CaPbRu2O6 (I-42m)

CaPbRu2O6 was derived from SrPbRu2O6 (I-42m; itself made from SrRuO3 by substitution) by replacing Sr by Ca.

Structure relaxed by PBEsol in the program Quantum ESPRESSO. Relaxed separately: the machine-learned potential MACE-MPA-0 and PBE (VASP).

Computing times, on virtual CPUs of a shared server
Method | k-points | One run
PBEsol (Quantum ESPRESSO) | 9×9×9 | 3.8 min on 8 CPUs
PBE (VASP) | 9×9×9 | not given
MACE-MPA-0 | n/a | under 1 s on 1 CPU
One run is the wall time to compute the 10-atom cell from scratch, at fixed geometry with those k-points, plus any analysis of its bands, orbitals and charges, which differs between methods.

A machine-learned potential finds that this structure, once disturbed, distorts and gains at least 21 meV per atom. The density of states is a broadened average over interpolated bands, and can be 20% or more from the value at the Fermi level itself. PBEsol often misses the gap of magnetic compounds like this one. Bulk CaPbRu2O6 was computed with parallel spins. At its relaxed geometry under PBEsol, one antiparallel start ends about 30 meV per magnetic atom higher, and no other order was tried.

Method | Formation energy (eV/atom) | Spin moment per atom (μB) | Volume per atom (Å³) | Density of states at E_F (states/eV per atom)
PBEsol | −1.445 | 0.26 | 11.66 | 0.68
MACE-MPA-0 | −1.482 | n/a | 12.35 | n/a
PBE | n/a | 0.33 | n/a | 0.57

It has no band gap in PBEsol, and the states at the Fermi level are mainly Ru d and O p.

At 0 K, MACE-MPA-0 finds it unstable, with imaginary vibration at the zone centre (down to 129i cm⁻¹).

data_CaPbRu2O6
_symmetry_space_group_name_H-M 'I-42m'
_symmetry_Int_Tables_number 121
_cell_length_a 5.441
_cell_length_b 5.441
_cell_length_c 7.877
_cell_angle_alpha 90
_cell_angle_beta 90
_cell_angle_gamma 90
loop_
_atom_site_label
_atom_site_fract_x
_atom_site_fract_y
_atom_site_fract_z
O1 0.1873 0.1873 0.2586
O2 0 0.5 0
Ca1 0 0 0.5
Ru1 0 0.5 0.25
Pb1 0 0 0